Relaxed structures: AlInGa2Sb4

In AlInGa2Sb4, a fraction x of the Sb atoms was replaced by As. Every composition used one cell of 8 atoms with 4 of these sites, and the atoms and the lattice relaxed.

AlInGa2Sb4 (Pm), relaxed in PBEsol (VASP):
{"group": "Pm", "cell": {"a": 7.244, "b": 4.388, "c": 7.605, "beta": 90.02}, "sites": [["Al", "1a", 0.4967, 0, 0.0001], ["Ga", "1a", 0.998, 0, 0.6714], ["Ga", "1b", 0.9971, 0.5, 0.1644], ["In", "1b", 0.4948, 0.5, 0.4971], ["Sb", "1a", 0.125, 0, 0.0019], ["Sb", "1a", 0.6323, 0, 0.6783], ["Sb", "1b", 0.107, 0.5, 0.4998], ["Sb", "1b", 0.6292, 0.5, 0.1536]]}

AlInGa2Sb2As2 (Pm), relaxed in PBEsol (VASP):
{"group": "Pm", "cell": {"a": 6.992, "b": 4.217, "c": 7.329, "beta": 90.24}, "sites": [["Al", "1a", 0.5111, 0, 0.0164], ["As", "1b", 0.1047, 0.5, 0.4946], ["As", "1b", 0.6299, 0.5, 0.1567], ["Ga", "1a", 0.0088, 0, 0.6568], ["Ga", "1b", 0.9847, 0.5, 0.1761], ["In", "1b", 0.4809, 0.5, 0.4837], ["Sb", "1a", 0.1272, 0, 0.005], ["Sb", "1a", 0.6328, 0, 0.6775]]}

AlInGa2As4 (Pm), relaxed in PBEsol (VASP):
{"group": "Pm", "cell": {"a": 6.711, "b": 4.07, "c": 7.039, "beta": 90.05}, "sites": [["Al", "1a", 0.4978, 0, 0.0009], ["As", "1a", 0.1273, 0, 0.0019], ["As", "1a", 0.6327, 0, 0.6818], ["As", "1b", 0.1047, 0.5, 0.4992], ["As", "1b", 0.6286, 0.5, 0.1509], ["Ga", "1a", 0.9972, 0, 0.6713], ["Ga", "1b", 0.9964, 0.5, 0.1627], ["In", "1b", 0.4953, 0.5, 0.498]]}
